Relaxed structures: C14H8CuP6O2

In C14H8CuP6O2 at 3 GPa, every Cu atom was replaced by Ag or Au. Each began in the structure of C14H8CuP6O2, and the atoms and the lattice relaxed at 3 GPa within its symmetry.

C14H8CuP6O2 (P-1), at 3 GPa, relaxed in rVV10:
{"group": "P-1", "cell": {"a": 4.145, "b": 6.928, "c": 12.937, "alpha": 101.17, "beta": 92.04, "gamma": 105.14}, "sites": [["C", "2i", 0.0196, 0.3562, 0.2431], ["C", "2i", 0.0453, 0.2173, 0.1508], ["C", "2i", 0.1546, 0.4915, 0.7551], ["C", "2i", 0.2035, 0.0638, 0.1483], ["C", "2i", 0.2451, 0.4241, 0.8397], ["C", "2i", 0.3167, 0.007, 0.2404], ["C", "2i", 0.322, 0.1107, 0.3421], ["Cu", "1g", 0, 0.5, 0.5], ["H", "2i", 0.0728, 0.7664, 0.9226], ["H", "2i", 0.2336, 0.9757, 0.0717], ["H", "2i", 0.4043, 0.0568, 0.4093], ["H", "2i", 0.4056, 0.8703, 0.2301], ["O", "2i", 0.3823, 0.1995, 0.6075], ["P", "2i", 0.2208, 0.3453, 0.3643], ["P", "2i", 0.2845, 0.398, 0.6236], ["P", "2i", 0.3414, 0.3414, 0.9414]]}

C14H8AgP6O2 (P-1), at 3 GPa, relaxed in rVV10:
{"group": "P-1", "cell": {"a": 4.594, "b": 6.296, "c": 13.177, "alpha": 98.5, "beta": 98.56, "gamma": 106.7}, "sites": [["Ag", "1f", 0.5, 0, 0.5], ["C", "2i", 0.0372, 0.8203, 0.6663], ["C", "2i", 0.0787, 0.9073, 0.1492], ["C", "2i", 0.0859, 0.9399, 0.8565], ["C", "2i", 0.1213, 0.7997, 0.7672], ["C", "2i", 0.189, 0.8433, 0.2416], ["C", "2i", 0.3806, 0.699, 0.2439], ["C", "2i", 0.4052, 0.5668, 0.1581], ["H", "2i", 0.0568, 0.7004, 0.6012], ["H", "2i", 0.1355, 0.8322, 0.0777], ["H", "2i", 0.1796, 0.9163, 0.9333], ["H", "2i", 0.2161, 0.6637, 0.7799], ["O", "2i", 0.3642, 0.5157, 0.6022], ["P", "2i", 0.0813, 0.9468, 0.3583], ["P", "2i", 0.3841, 0.2909, 0.624], ["P", "2i", 0.3896, 0.3834, 0.0551]]}

C14H8AuP6O2 (P-1), at 3 GPa, relaxed in rVV10:
{"group": "P-1", "cell": {"a": 4.537, "b": 6.375, "c": 13.173, "alpha": 102.63, "beta": 93.21, "gamma": 106.55}, "sites": [["Au", "1g", 0, 0.5, 0.5], ["C", "2i", 0.0366, 0.3808, 0.2414], ["C", "2i", 0.0644, 0.2326, 0.1487], ["C", "2i", 0.1505, 0.4715, 0.7552], ["C", "2i", 0.2256, 0.0761, 0.1436], ["C", "2i", 0.2544, 0.4179, 0.8407], ["C", "2i", 0.3399, 0.0187, 0.2334], ["C", "2i", 0.3437, 0.1293, 0.3349], ["H", "2i", 0.0577, 0.7589, 0.9233], ["H", "2i", 0.2529, 0.9828, 0.0669], ["H", "2i", 0.4194, 0.0712, 0.4006], ["H", "2i", 0.4234, 0.872, 0.2205], ["O", "2i", 0.2699, 0.1185, 0.6011], ["P", "2i", 0.2558, 0.3856, 0.3578], ["P", "2i", 0.2641, 0.3594, 0.6248], ["P", "2i", 0.3292, 0.3329, 0.9436]]}

C14H8AuP6O2 (P-1), at 3 GPa, relaxed in r2SCAN+D3(BJ):
{"group": "P-1", "cell": {"a": 4.389, "b": 6.538, "c": 13.023, "alpha": 101.81, "beta": 93.17, "gamma": 106.31}, "sites": [["Au", "1g", 0, 0.5, 0.5], ["C", "2i", 0.026, 0.3717, 0.2416], ["C", "2i", 0.0517, 0.2286, 0.1489], ["C", "2i", 0.1578, 0.4798, 0.7549], ["C", "2i", 0.2135, 0.075, 0.1444], ["C", "2i", 0.2555, 0.4205, 0.8405], ["C", "2i", 0.3288, 0.0169, 0.2349], ["C", "2i", 0.3346, 0.1232, 0.3365], ["H", "2i", 0.0716, 0.7599, 0.9232], ["H", "2i", 0.2395, 0.9846, 0.0678], ["H", "2i", 0.412, 0.0655, 0.4024], ["H", "2i", 0.413, 0.8743, 0.2228], ["O", "2i", 0.3092, 0.1518, 0.6048], ["P", "2i", 0.245, 0.3706, 0.3583], ["P", "2i", 0.2776, 0.3769, 0.6262], ["P", "2i", 0.3343, 0.3382, 0.9438]]}
